Relaxed structures: Pd2AgCu2In

Hydrostatic pressure was applied to Pd2AgCu2In. The atoms and the lattice relaxed at each pressure.

Pd2AgCu2In (P-6m2), at 4 GPa, relaxed in r2SCAN (VASP):
{"group": "P-6m2", "cell": {"a": 4.336, "c": 5.454}, "sites": [["Ag", "1e", "2/3", "1/3", 0], ["Cu", "1c", "1/3", "2/3", 0], ["Cu", "1f", "2/3", "1/3", 0.5], ["In", "1d", "1/3", "2/3", 0.5], ["Pd", "2g", 0, 0, 0.2501]]}

Pd2AgCu2In (P-6m2), at 4 GPa, relaxed in PBEsol (Quantum ESPRESSO):
{"group": "P-6m2", "cell": {"a": 4.3, "c": 5.407}, "sites": [["Ag", "1e", "2/3", "1/3", 0], ["Cu", "1c", "1/3", "2/3", 0], ["Cu", "1f", "2/3", "1/3", 0.5], ["In", "1d", "1/3", "2/3", 0.5], ["Pd", "2g", 0, 0, 0.2497]]}

Pd2AgCu2In (P-6m2), at 8 GPa, relaxed in r2SCAN (VASP):
{"group": "P-6m2", "cell": {"a": 4.305, "c": 5.404}, "sites": [["Ag", "1e", "2/3", "1/3", 0], ["Cu", "1c", "1/3", "2/3", 0], ["Cu", "1f", "2/3", "1/3", 0.5], ["In", "1d", "1/3", "2/3", 0.5], ["Pd", "2g", 0, 0, 0.2499]]}

Pd2AgCu2In (P-6m2), at 8 GPa, relaxed in PBEsol (Quantum ESPRESSO):
{"group": "P-6m2", "cell": {"a": 4.27, "c": 5.363}, "sites": [["Ag", "1e", "2/3", "1/3", 0], ["Cu", "1c", "1/3", "2/3", 0], ["Cu", "1f", "2/3", "1/3", 0.5], ["In", "1d", "1/3", "2/3", 0.5], ["Pd", "2g", 0, 0, 0.2496]]}

Pd2AgCu2In (P-6m2), at 12 GPa, relaxed in r2SCAN (VASP):
{"group": "P-6m2", "cell": {"a": 4.277, "c": 5.36}, "sites": [["Ag", "1e", "2/3", "1/3", 0], ["Cu", "1c", "1/3", "2/3", 0], ["Cu", "1f", "2/3", "1/3", 0.5], ["In", "1d", "1/3", "2/3", 0.5], ["Pd", "2g", 0, 0, 0.2498]]}

Pd2AgCu2In (P-6m2), at 12 GPa, relaxed in PBEsol (Quantum ESPRESSO):
{"group": "P-6m2", "cell": {"a": 4.244, "c": 5.323}, "sites": [["Ag", "1e", "2/3", "1/3", 0], ["Cu", "1c", "1/3", "2/3", 0], ["Cu", "1f", "2/3", "1/3", 0.5], ["In", "1d", "1/3", "2/3", 0.5], ["Pd", "2g", 0, 0, 0.2496]]}

Pd2AgCu2In (P-6m2), at 16 GPa, relaxed in r2SCAN (VASP):
{"group": "P-6m2", "cell": {"a": 4.251, "c": 5.321}, "sites": [["Ag", "1e", "2/3", "1/3", 0], ["Cu", "1c", "1/3", "2/3", 0], ["Cu", "1f", "2/3", "1/3", 0.5], ["In", "1d", "1/3", "2/3", 0.5], ["Pd", "2g", 0, 0, 0.2497]]}

Pd2AgCu2In (P-6m2), at 16 GPa, relaxed in PBEsol (Quantum ESPRESSO):
{"group": "P-6m2", "cell": {"a": 4.22, "c": 5.287}, "sites": [["Ag", "1e", "2/3", "1/3", 0], ["Cu", "1c", "1/3", "2/3", 0], ["Cu", "1f", "2/3", "1/3", 0.5], ["In", "1d", "1/3", "2/3", 0.5], ["Pd", "2g", 0, 0, 0.2495]]}
